Relaxed structures: TiIrPt

In TiIrPt, every Ir atom was replaced by Cu, Ru or Pd. Each began in the structure of TiIrPt, and the atoms and the lattice relaxed within its symmetry.

TiIrPt (P63/mmc), relaxed in LDA (VASP):
{"group": "P6_3/mmc", "cell": {"a": 4.318, "c": 5.384}, "sites": [["Ir", "2a", 0, 0, 0], ["Pt", "2d", "1/3", "2/3", 0.75], ["Ti", "2c", "1/3", "2/3", 0.25]]}

TiCuPt (P63/mmc), unstable to distortion according to a learned potential, relaxed in PBEsol (our DFT code):
{"group": "P6_3/mmc", "cell": {"a": 4.389, "c": 5.173}, "sites": [["Cu", "2a", 0, 0, 0], ["Pt", "2d", "1/3", "2/3", 0.75], ["Ti", "2c", "1/3", "2/3", 0.25]]}

TiCuPt (P63/mmc), unstable to distortion according to a learned potential, relaxed in LDA (VASP):
{"group": "P6_3/mmc", "cell": {"a": 4.36, "c": 5.127}, "sites": [["Cu", "2a", 0, 0, 0], ["Pt", "2d", "1/3", "2/3", 0.75], ["Ti", "2c", "1/3", "2/3", 0.25]]}

TiRuPt (P63/mmc), relaxed in PBEsol (our DFT code):
{"group": "P6_3/mmc", "cell": {"a": 4.333, "c": 5.352}, "sites": [["Pt", "2d", "1/3", "2/3", 0.75], ["Ru", "2a", 0, 0, 0], ["Ti", "2c", "1/3", "2/3", 0.25]]}

TiRuPt (P63/mmc), relaxed in LDA (VASP):
{"group": "P6_3/mmc", "cell": {"a": 4.307, "c": 5.318}, "sites": [["Pt", "2d", "1/3", "2/3", 0.75], ["Ru", "2a", 0, 0, 0], ["Ti", "2c", "1/3", "2/3", 0.25]]}

TiPdPt (P63/mmc), unstable to distortion according to a learned potential, relaxed in PBEsol (our DFT code):
{"group": "P6_3/mmc", "cell": {"a": 4.414, "c": 5.359}, "sites": [["Pd", "2a", 0, 0, 0], ["Pt", "2d", "1/3", "2/3", 0.75], ["Ti", "2c", "1/3", "2/3", 0.25]]}

TiPdPt (P63/mmc), unstable to distortion according to a learned potential, relaxed in LDA (VASP):
{"group": "P6_3/mmc", "cell": {"a": 4.385, "c": 5.316}, "sites": [["Pd", "2a", 0, 0, 0], ["Pt", "2d", "1/3", "2/3", 0.75], ["Ti", "2c", "1/3", "2/3", 0.25]]}

TiCuPt (P63/mmc), held on the lattice of TiIrPt, relaxed in r2SCAN (our DFT code):
{"group": "P6_3/mmc", "cell": {"a": 4.362, "c": 5.438}, "sites": [["Cu", "2a", 0, 0, 0], ["Pt", "2d", "1/3", "2/3", 0.75], ["Ti", "2c", "1/3", "2/3", 0.25]]}

TiCuPt (P63/mmc), held on the lattice of TiIrPt, relaxed in PBEsol (our DFT code):
{"group": "P6_3/mmc", "cell": {"a": 4.339, "c": 5.406}, "sites": [["Cu", "2a", 0, 0, 0], ["Pt", "2d", "1/3", "2/3", 0.75], ["Ti", "2c", "1/3", "2/3", 0.25]]}

TiCuPt (P63/mmc), held on the lattice of TiIrPt, relaxed in LDA (VASP):
{"group": "P6_3/mmc", "cell": {"a": 4.318, "c": 5.383}, "sites": [["Cu", "2a", 0, 0, 0], ["Pt", "2d", "1/3", "2/3", 0.75], ["Ti", "2c", "1/3", "2/3", 0.25]]}
